Relaxed structures: Mo2SeTe3

One point defect at a time was put into Mo2SeTe3: Se vacancy; Te vacancy (site 1 of 3); Te vacancy (site 2 of 3). The perfect cell has 24 atoms. Its lattice was held, and the atoms relaxed.

A neutral Te vacancy (site 2 of 3) in Mo2SeTe3 (P3m1), 24-atom cell, spin-polarized, relaxed in rev-vdW-DF2 (VASP):
{"group": "P3m1", "cell": {"a": 6.951, "c": 13.793}, "sites": [["Mo", "1a", 0, 0, 0.2447], ["Mo", "1b", "1/3", "2/3", 0.7616], ["Mo", "3d", 0.3218, 0.1609, 0.7611], ["Mo", "3d", 0.5002, 0.0004, 0.2453], ["Se", "1a", 0, 0, 0.8787], ["Se", "3d", 0.5036, 0.0072, 0.8756], ["Te", "1b", "1/3", "2/3", 0.112], ["Te", "1b", "1/3", "2/3", 0.3782], ["Te", "3d", 0.0013, 0.5007, 0.6271], ["Te", "3d", 0.3324, 0.1662, 0.3785], ["Te", "3d", 0.3337, 0.1669, 0.1118]]}
